Relaxed structures: AgHg2TlS4

In AgHg2TlS4, one Hg atom in 8 was replaced by Al, Cd or Sb. All runs used one cell of 32 atoms, in which the atoms and the lattice relaxed.

AgHg2TlS4 (I-42m), relaxed in r2SCAN+rVV10:
{"group": "I-42m", "cell": {"a": 5.908, "c": 11.663}, "sites": [["Ag", "2b", 0, 0, 0.5], ["Hg", "4d", 0, 0.5, 0.25], ["S", "8i", 0.2477, 0.2477, 0.3763], ["Tl", "2a", 0, 0, 0]]}

Al substituting for Hg in AgHg2TlS4 (I-42m), 1 in 8, relaxed in r2SCAN:
{"group": "I-4", "cell": {"a": 8.352, "c": 23.522}, "sites": [["Ag", "8g", 0.2365, 0.2561, 0.6281], ["Al", "2d", 0, 0.5, 0.75], ["Hg", "2a", 0, 0, 0], ["Hg", "2b", 0, 0, 0.5], ["Hg", "2c", 0, 0.5, 0.25], ["Hg", "4e", 0, 0, 0.2432], ["Hg", "4f", 0, 0.5, 0.0082], ["S", "8g", 0.0027, 0.7278, 0.6959], ["S", "8g", 0.0029, 0.7582, 0.4322], ["S", "8g", 0.0043, 0.2536, 0.1856], ["S", "8g", 0.0082, 0.7434, 0.9396], ["Tl", "8g", 0.2395, 0.2521, 0.8757]]}

Al substituting for Hg in AgHg2TlS4 (I-42m), 1 in 8, relaxed in PBEsol:
{"group": "I-4", "cell": {"a": 8.261, "c": 23.338}, "sites": [["Ag", "8g", 0.2371, 0.2572, 0.6282], ["Al", "2d", 0, 0.5, 0.75], ["Hg", "2a", 0, 0, 0], ["Hg", "2b", 0, 0, 0.5], ["Hg", "2c", 0, 0.5, 0.25], ["Hg", "4e", 0, 0, 0.2441], ["Hg", "4f", 0, 0.5, 0.0071], ["S", "8g", 0, 0.7304, 0.695], ["S", "8g", 0.008, 0.7572, 0.4326], ["S", "8g", 0.0081, 0.2535, 0.1857], ["S", "8g", 0.0105, 0.744, 0.9394], ["Tl", "8g", 0.2418, 0.2504, 0.876]]}

Al substituting for Hg in AgHg2TlS4 (I-42m), 1 in 8, relaxed in r2SCAN+rVV10:
{"group": "I-4", "cell": {"a": 8.297, "c": 23.405}, "sites": [["Ag", "8g", 0.2351, 0.2569, 0.6285], ["Al", "2d", 0, 0.5, 0.75], ["Hg", "2a", 0, 0, 0], ["Hg", "2b", 0, 0, 0.5], ["Hg", "2c", 0, 0.5, 0.25], ["Hg", "4e", 0, 0, 0.2438], ["Hg", "4f", 0, 0.5, 0.0092], ["S", "8g", 0.0038, 0.7589, 0.4318], ["S", "8g", 0.0039, 0.7286, 0.6958], ["S", "8g", 0.0051, 0.2535, 0.1854], ["S", "8g", 0.0096, 0.7425, 0.9399], ["Tl", "8g", 0.2387, 0.2512, 0.8761]]}

Cd substituting for Hg in AgHg2TlS4 (I-42m), 1 in 8, relaxed in r2SCAN:
{"group": "I-4", "cell": {"a": 8.397, "c": 23.469}, "sites": [["Ag", "8g", 0.248, 0.2511, 0.6255], ["Cd", "2d", 0, 0.5, 0.75], ["Hg", "2a", 0, 0, 0], ["Hg", "2b", 0, 0, 0.5], ["Hg", "2c", 0, 0.5, 0.25], ["Hg", "4e", 0, 0, 0.25], ["Hg", "4f", 0, 0.5, 0.0004], ["S", "8g", 0.0001, 0.7486, 0.6876], ["S", "8g", 0.0017, 0.7497, 0.937], ["S", "8g", 0.0025, 0.2501, 0.1868], ["S", "8g", 0.0025, 0.7504, 0.4366], ["Tl", "8g", 0.2495, 0.7498, 0.1249]]}

Cd substituting for Hg in AgHg2TlS4 (I-42m), 1 in 8, relaxed in PBEsol:
{"group": "I-4", "cell": {"a": 8.303, "c": 23.309}, "sites": [["Ag", "8g", 0.2482, 0.2511, 0.6255], ["Cd", "2d", 0, 0.5, 0.75], ["Hg", "2a", 0, 0, 0], ["Hg", "2b", 0, 0, 0.5], ["Hg", "2c", 0, 0.5, 0.25], ["Hg", "4e", 0, 0, 0.2499], ["Hg", "4f", 0, 0.5, 0.0004], ["S", "8g", 0.0033, 0.2512, 0.6874], ["S", "8g", 0.0049, 0.7497, 0.9369], ["S", "8g", 0.0055, 0.2502, 0.1866], ["S", "8g", 0.0056, 0.7504, 0.4365], ["Tl", "8g", 0.2497, 0.7499, 0.125]]}

Cd substituting for Hg in AgHg2TlS4 (I-42m), 1 in 8, relaxed in r2SCAN+rVV10:
{"group": "I-4", "cell": {"a": 8.351, "c": 23.315}, "sites": [["Ag", "8g", 0.2476, 0.2513, 0.6256], ["Cd", "2d", 0, 0.5, 0.75], ["Hg", "2a", 0, 0, 0], ["Hg", "2b", 0, 0, 0.5], ["Hg", "2c", 0, 0.5, 0.25], ["Hg", "4e", 0, 0, 0.2499], ["Hg", "4f", 0, 0.5, 0.0004], ["S", "8g", 0.0002, 0.2514, 0.6876], ["S", "8g", 0.0022, 0.7497, 0.937], ["S", "8g", 0.0032, 0.2502, 0.1867], ["S", "8g", 0.0033, 0.7504, 0.4366], ["Tl", "8g", 0.2493, 0.7497, 0.1249]]}

Sb substituting for Hg in AgHg2TlS4 (I-42m), 1 in 8, relaxed in r2SCAN:
{"group": "I-4", "cell": {"a": 8.423, "c": 23.81}, "sites": [["Ag", "8g", 0.2447, 0.7457, 0.8734], ["Hg", "2a", 0, 0, 0], ["Hg", "2b", 0, 0, 0.5], ["Hg", "2c", 0, 0.5, 0.25], ["Hg", "4e", 0, 0, 0.2438], ["Hg", "4f", 0, 0.5, 0.5004], ["S", "8g", 0.0034, 0.7501, 0.9374], ["S", "8g", 0.0037, 0.2535, 0.1864], ["S", "8g", 0.0045, 0.7588, 0.6861], ["S", "8g", 0.0108, 0.7497, 0.4377], ["Sb", "2d", 0, 0.5, 0.75], ["Tl", "8g", 0.2416, 0.7453, 0.1206]]}

Sb substituting for Hg in AgHg2TlS4 (I-42m), 1 in 8, relaxed in PBEsol:
{"group": "I-4", "cell": {"a": 8.33, "c": 23.624}, "sites": [["Ag", "8g", 0.2441, 0.7467, 0.8737], ["Hg", "2a", 0, 0, 0], ["Hg", "2b", 0, 0, 0.5], ["Hg", "2c", 0, 0.5, 0.25], ["Hg", "4e", 0, 0, 0.2447], ["Hg", "4f", 0, 0.5, 0], ["S", "8g", 0.0006, 0.7597, 0.6854], ["S", "8g", 0.0062, 0.7498, 0.9375], ["S", "8g", 0.007, 0.2532, 0.1863], ["S", "8g", 0.0138, 0.75, 0.4375], ["Sb", "2d", 0, 0.5, 0.75], ["Tl", "8g", 0.2416, 0.7456, 0.1208]]}

Sb substituting for Hg in AgHg2TlS4 (I-42m), 1 in 8, relaxed in r2SCAN+rVV10:
{"group": "I-4", "cell": {"a": 8.37, "c": 23.674}, "sites": [["Ag", "8g", 0.2433, 0.7435, 0.8725], ["Hg", "2a", 0, 0, 0], ["Hg", "2b", 0, 0, 0.5], ["Hg", "2c", 0, 0.5, 0.25], ["Hg", "4e", 0, 0, 0.2434], ["Hg", "4f", 0, 0.5, 0.5005], ["S", "8g", 0.004, 0.7501, 0.9373], ["S", "8g", 0.0044, 0.254, 0.1861], ["S", "8g", 0.0065, 0.7599, 0.6861], ["S", "8g", 0.0138, 0.7497, 0.4377], ["Sb", "2d", 0, 0.5, 0.75], ["Tl", "8g", 0.2406, 0.744, 0.1199]]}
